Relaxed structures: PtSSe

In a sheet of PtSSe, one S atom in 12 was replaced by P or Cl. All runs used one cell of 36 atoms, in which the atoms and the in-plane lattice relaxed.

Cl substituting for S in a sheet of PtSSe, 1 in 12, relaxed in PBEsol (VASP):
36
Lattice="0 12.5341 0 -10.8548 -6.267 0 0 0 15.488" pbc="T T F"
Se -10.833 -6.254 6.535
Se -9.046 -3.159 6.535
Se -5.442 -3.142 6.468
Se -10.841 -0.008 6.46
Se -7.25 -0.008 6.46
Se -3.604 -0.007 6.46
Se -5.428 3.149 6.46
Se -1.794 3.125 6.468
Se -9.046 3.15 6.468
Se -7.259 6.28 6.535
Se -3.632 6.26 6.46
Se -1.809 9.416 6.46
Pt -7.183 -4.147 7.847
Pt -9.046 -1.042 7.815
Pt -5.425 -1.048 7.781
Pt -1.811 -1.046 7.815
Pt -10.85 2.088 7.781
Pt -7.241 2.088 7.781
Pt -3.617 2.093 7.781
Pt -0.054 2.12 7.847
Pt -9.046 5.161 7.847
Pt -5.425 5.221 7.815
Pt -1.812 5.219 7.781
Pt -3.62 8.36 7.781
S -7.219 -2.058 9.01
S -3.625 -2.093 8.983
S -5.427 1.045 8.958
S -1.845 1.045 9.01
S -9.046 1.053 8.983
S -7.219 4.147 9.01
S -3.611 4.174 8.983
S -0.018 4.209 9.01
S -5.392 7.312 9.01
S -1.809 7.312 8.958
S -0.018 10.414 9.01
Cl -9.046 -5.223 9.223
